Relaxed structures: HfZr2TaSe8

Shear strain was applied to HfZr2TaSe8 between [001] and [010]. The strain is the decrease of the right angle between them, in hundredths of a radian. Indices refer to the conventional cell of the ordered crystal (C2/m). On the hexagonal axes of the simpler crystal in which Hf and Ta aren't told apart, [001] is of the type <10-10> and [010] is of the type <11-20>. Only the atoms relaxed in the strained cells.

HfZr2TaSe8 (C2/m), relaxed in PBE+D3(BJ) (VASP):
{"group": "C2/m", "cell": {"a": 25.038, "b": 3.644, "c": 6.325, "beta": 104.6}, "sites": [["Hf", "2d", 0, 0.5, 0.5], ["Se", "4i", 0.0658, 0.5, 0.2258], ["Se", "4i", 0.0662, 0, 0.7399], ["Se", "4i", 0.1821, 0, 0.5143], ["Se", "4i", 0.1825, 0.5, 0.0164], ["Ta", "2a", 0, 0, 0], ["Zr", "4i", 0.2497, 0.5, 0.7497]]}

HfZr2TaSe8 (C2/m), relaxed in rev-vdW-DF2 (CP2K):
{"group": "C2/m", "cell": {"a": 25.699, "b": 3.693, "c": 6.407, "beta": 104.4}, "sites": [["Hf", "2d", 0, 0.5, 0.5], ["Se", "4i", 0.0637, 0.5, 0.2236], ["Se", "4i", 0.0641, 0, 0.738], ["Se", "4i", 0.1839, 0, 0.5166], ["Se", "4i", 0.1842, 0.5, 0.018], ["Ta", "2a", 0, 0, 0], ["Zr", "4i", 0.2498, 0.5, 0.7497]]}

HfZr2TaSe8 (C2/m), +1.2% shear strain between [001] and [010], relaxed in r2SCAN+D3(BJ) (VASP):
{"group": "P-1", "cell": {"a": 3.69, "b": 6.405, "c": 12.911, "alpha": 104.2, "beta": 98.04, "gamma": 90.69}, "sites": [["Hf", "1e", 0.5, 0.5, 0], ["Se", "2i", 0.0645, 0.7369, 0.1266], ["Se", "2i", 0.183, 0.5176, 0.3697], ["Se", "2i", 0.3167, 0.9811, 0.6298], ["Se", "2i", 0.435, 0.7769, 0.8741], ["Ta", "1a", 0, 0, 0], ["Zr", "2i", 0.2502, 0.2502, 0.5005]]}

HfZr2TaSe8 (C2/m), +1.2% shear strain between [001] and [010], relaxed in PBE+D3(BJ) (VASP):
{"group": "P-1", "cell": {"a": 3.644, "b": 6.325, "c": 12.645, "alpha": 104.35, "beta": 98.11, "gamma": 90.69}, "sites": [["Hf", "1e", 0.5, 0.5, 0], ["Se", "2i", 0.0676, 0.7399, 0.1324], ["Se", "2i", 0.1802, 0.5143, 0.3641], ["Se", "2i", 0.3197, 0.9837, 0.6351], ["Se", "2i", 0.432, 0.7742, 0.8684], ["Ta", "1a", 0, 0, 0], ["Zr", "2i", 0.2504, 0.2503, 0.5007]]}

HfZr2TaSe8 (C2/m), +1.2% shear strain between [001] and [010], relaxed in rev-vdW-DF2 (CP2K):
{"group": "P-1", "cell": {"a": 3.693, "b": 6.407, "c": 12.979, "alpha": 104.15, "beta": 98.01, "gamma": 90.69}, "sites": [["Hf", "1e", 0.5, 0.5, 0], ["Se", "2i", 0.0653, 0.738, 0.1282], ["Se", "2i", 0.1821, 0.5167, 0.3679], ["Se", "2i", 0.3177, 0.982, 0.6316], ["Se", "2i", 0.4343, 0.7764, 0.8727], ["Ta", "1a", 0, 0, 0], ["Zr", "2i", 0.2502, 0.2502, 0.5005]]}

HfZr2TaSe8 (C2/m), +2.4% shear strain between [001] and [010], relaxed in r2SCAN+D3(BJ) (VASP):
{"group": "P-1", "cell": {"a": 3.69, "b": 6.405, "c": 12.905, "alpha": 104.1, "beta": 97.88, "gamma": 91.38}, "sites": [["Hf", "1e", 0.5, 0.5, 0], ["Se", "2i", 0.0658, 0.737, 0.1266], ["Se", "2i", 0.1812, 0.5176, 0.3697], ["Se", "2i", 0.3186, 0.9811, 0.6298], ["Se", "2i", 0.433, 0.7768, 0.8741], ["Ta", "1a", 0, 0, 0], ["Zr", "2i", 0.2502, 0.2502, 0.5005]]}

HfZr2TaSe8 (C2/m), +2.4% shear strain between [001] and [010], relaxed in PBE+D3(BJ) (VASP):
{"group": "P-1", "cell": {"a": 3.644, "b": 6.326, "c": 12.64, "alpha": 104.26, "beta": 97.94, "gamma": 91.38}, "sites": [["Hf", "1e", 0.5, 0.5, 0], ["Se", "2i", 0.0689, 0.7399, 0.1324], ["Se", "2i", 0.1784, 0.5142, 0.3641], ["Se", "2i", 0.3219, 0.9837, 0.6351], ["Se", "2i", 0.4298, 0.7741, 0.8684], ["Ta", "1a", 0, 0, 0], ["Zr", "2i", 0.2505, 0.2503, 0.5007]]}

HfZr2TaSe8 (C2/m), +2.4% shear strain between [001] and [010], relaxed in rev-vdW-DF2 (CP2K):
{"group": "P-1", "cell": {"a": 3.693, "b": 6.408, "c": 12.974, "alpha": 104.05, "beta": 97.84, "gamma": 91.38}, "sites": [["Hf", "1e", 0.5, 0.5, 0], ["Se", "2i", 0.0665, 0.738, 0.1282], ["Se", "2i", 0.1802, 0.5166, 0.3679], ["Se", "2i", 0.3196, 0.982, 0.6316], ["Se", "2i", 0.4323, 0.7764, 0.8727], ["Ta", "1a", 0, 0, 0], ["Zr", "2i", 0.2502, 0.2502, 0.5005]]}
